Relaxed structures: V3Se4

A uniaxial stress strained V3Se4 along [100]. Positive strain is tensile. The atoms and the rest of the lattice relaxed, so that the only stress is the imposed one.

V3Se4 (P-1), spin-polarized, relaxed in PBEsol:
{"group": "P-1", "cell": {"a": 3.321, "b": 6.068, "c": 6.755, "alpha": 65.32, "beta": 75.8, "gamma": 89.94}, "sites": [["Se", "2i", 0.1057, 0.4497, 0.789], ["Se", "2i", 0.3586, 0.0239, 0.2822], ["V", "1a", 0, 0, 0], ["V", "2i", 0.2567, 0.3208, 0.4884]]}

V3Se4 (P-1), +0.75% uniaxial strain along [100], spin-polarized, relaxed in PBEsol:
{"group": "P-1", "cell": {"a": 3.315, "b": 6.063, "c": 6.802, "alpha": 65.24, "beta": 75.93, "gamma": 89.95}, "sites": [["Se", "2i", 0.1064, 0.4503, 0.7876], ["Se", "2i", 0.3588, 0.0242, 0.2817], ["V", "1a", 0, 0, 0], ["V", "2i", 0.2563, 0.3207, 0.4893]]}

V3Se4 (P-1), +1.5% uniaxial strain along [100], spin-polarized, relaxed in PBEsol:
{"group": "P-1", "cell": {"a": 3.309, "b": 6.059, "c": 6.849, "alpha": 65.15, "beta": 76.06, "gamma": 89.95}, "sites": [["Se", "2i", 0.107, 0.4508, 0.7862], ["Se", "2i", 0.3591, 0.0244, 0.2812], ["V", "1a", 0, 0, 0], ["V", "2i", 0.2559, 0.3205, 0.4902]]}

V3Se4 (P-1), +2.25% uniaxial strain along [100], spin-polarized, relaxed in PBEsol:
{"group": "P-1", "cell": {"a": 6.607, "b": 6.897, "c": 6.898, "alpha": 60.98, "beta": 76.1, "gamma": 61.42}, "sites": [["Se", "2i", 0.1676, 0.0247, 0.2807], ["Se", "2i", 0.1718, 0.5488, 0.2151], ["Se", "2i", 0.3281, 0.4513, 0.7847], ["Se", "2i", 0.3324, 0.9752, 0.7194], ["V", "1a", 0, 0, 0], ["V", "1d", 0.5, 0, 0], ["V", "2i", 0.0334, 0.6796, 0.5089], ["V", "2i", 0.4664, 0.3204, 0.4911]]}

V3Se4 (P-1), +2.25% uniaxial strain along [100], other dimensions held, spin-polarized, relaxed in PBEsol:
{"group": "P-1", "cell": {"a": 3.321, "b": 6.093, "c": 6.898, "alpha": 64.81, "beta": 76.1, "gamma": 89.94}, "sites": [["Se", "2i", 0.1078, 0.4509, 0.7845], ["Se", "2i", 0.3592, 0.0237, 0.281], ["V", "1a", 0, 0, 0], ["V", "2i", 0.2555, 0.3207, 0.4912]]}
